Relaxed structures: SnGe7

In SnGe7, one Sn atom in 4 was replaced by Ga or Bi. All runs used one cell of 32 atoms, in which the atoms and the lattice relaxed.

SnGe7 (R3m), relaxed in PBEsol (GPAW):
{"group": "R3m", "cell": {"a": 4.097, "c": 40.233}, "sites": [["Ge", "3a", 0, 0, 0.0039], ["Ge", "3a", 0, 0, 0.0649], ["Ge", "3a", 0, 0, 0.2465], ["Ge", "3a", 0, 0, 0.4988], ["Ge", "3a", 0, 0, 0.5601], ["Ge", "3a", 0, 0, 0.7512], ["Ge", "3a", 0, 0, 0.8125], ["Sn", "3a", 0, 0, 0.3121]]}

Ga substituting for Sn in SnGe7 (R3m), 1 in 4, relaxed in PBEsol (GPAW):
{"group": "R3m", "cell": {"a": 8.139, "c": 40.123}, "sites": [["Ga", "3a", 0, 0, 0.8111], ["Ge", "3a", 0, 0, 0.0605], ["Ge", "3a", 0, 0, 0.2505], ["Ge", "3a", 0, 0, 0.3122], ["Ge", "3a", 0, 0, 0.5034], ["Ge", "3a", 0, 0, 0.5645], ["Ge", "3a", 0, 0, 0.7495], ["Ge", "3a", 0, 0, 0.999], ["Ge", "9b", 0, 0.5, 0.9992], ["Ge", "9b", 0.0002, 0.5001, 0.3125], ["Ge", "9b", 0.0007, 0.5004, 0.5639], ["Ge", "9b", 0.0196, 0.5098, 0.5029], ["Ge", "9b", 0.167, 0.334, 0.5844], ["Ge", "9b", 0.1672, 0.3344, 0.0802], ["Ge", "9b", 0.1685, 0.337, 0.394], ["Sn", "9b", 0.0059, 0.5029, 0.8125]]}

Bi substituting for Sn in SnGe7 (R3m), 1 in 4, relaxed in PBEsol (GPAW):
{"group": "R3m", "cell": {"a": 8.222, "c": 40.502}, "sites": [["Bi", "3a", 0, 0, 0.812], ["Ge", "3a", 0, 0, 0.0597], ["Ge", "3a", 0, 0, 0.2515], ["Ge", "3a", 0, 0, 0.3125], ["Ge", "3a", 0, 0, 0.5045], ["Ge", "3a", 0, 0, 0.5653], ["Ge", "3a", 0, 0, 0.7434], ["Ge", "3a", 0, 0, 0.9986], ["Ge", "9b", 0.0001, 0.5, 0.5658], ["Ge", "9b", 0.0002, 0.5001, 0.9986], ["Ge", "9b", 0.0002, 0.5001, 0.3126], ["Ge", "9b", 0.0008, 0.5004, 0.2515], ["Ge", "9b", 0.0011, 0.5006, 0.7461], ["Ge", "9b", 0.0032, 0.5016, 0.0596], ["Ge", "9b", 0.1732, 0.3465, 0.8384], ["Sn", "9b", 0.1686, 0.3373, 0.1449]]}
